Relaxed structures: WMoTe4

In WMoTe4, one Te atom in 24 (site 1 of 4) was replaced by Cl or Bi. All runs used one cell of 36 atoms, in which the atoms and the lattice relaxed.

Cl substituting for Te (site 1 of 4) in WMoTe4 (P-3m1), 1 in 24, spin-polarized, relaxed in rev-vdW-DF2 (VASP):
{"group": "P31m", "cell": {"a": 6.106, "c": 28.067}, "sites": [["Cl", "1a", 0, 0, 0.0675], ["Mo", "1a", 0, 0, 0.8763], ["Mo", "2b", "1/3", "2/3", 0.8768], ["Mo", "3c", 0, 0.3205, 0.1227], ["Te", "1a", 0, 0, 0.1908], ["Te", "1a", 0, 0, 0.5603], ["Te", "1a", 0, 0, 0.6906], ["Te", "2b", "1/3", "2/3", 0.0586], ["Te", "2b", "1/3", "2/3", 0.186], ["Te", "2b", "1/3", "2/3", 0.5604], ["Te", "2b", "1/3", "2/3", 0.6905], ["Te", "3c", 0, 0.3319, 0.9415], ["Te", "3c", 0, 0.3331, 0.439], ["Te", "3c", 0, 0.3338, 0.3088], ["Te", "3c", 0, 0.3339, 0.8119], ["W", "1a", 0, 0, 0.3738], ["W", "2b", "1/3", "2/3", 0.3739], ["W", "3c", 0, 0.3331, 0.6255]]}

Bi substituting for Te (site 1 of 4) in WMoTe4 (P-3m1), 1 in 24, relaxed in rev-vdW-DF2 (VASP) (doubtful):
{"group": "P31m", "cell": {"a": 6.119, "c": 28.162}, "sites": [["Bi", "1a", 0, 0, 0.0538], ["Mo", "1a", 0, 0, 0.8754], ["Mo", "2b", "1/3", "2/3", 0.8753], ["Mo", "3c", 0, 0.3344, 0.1255], ["Te", "1a", 0, 0, 0.1888], ["Te", "1a", 0, 0, 0.5606], ["Te", "1a", 0, 0, 0.6901], ["Te", "2b", "1/3", "2/3", 0.0609], ["Te", "2b", "1/3", "2/3", 0.1901], ["Te", "2b", "1/3", "2/3", 0.5606], ["Te", "2b", "1/3", "2/3", 0.6901], ["Te", "3c", 0, 0.3332, 0.8108], ["Te", "3c", 0, 0.3332, 0.3099], ["Te", "3c", 0, 0.3334, 0.4395], ["Te", "3c", 0, 0.3335, 0.9398], ["W", "1a", 0, 0, 0.3748], ["W", "2b", "1/3", "2/3", 0.3748], ["W", "3c", 0, 0.3334, 0.6254]]}
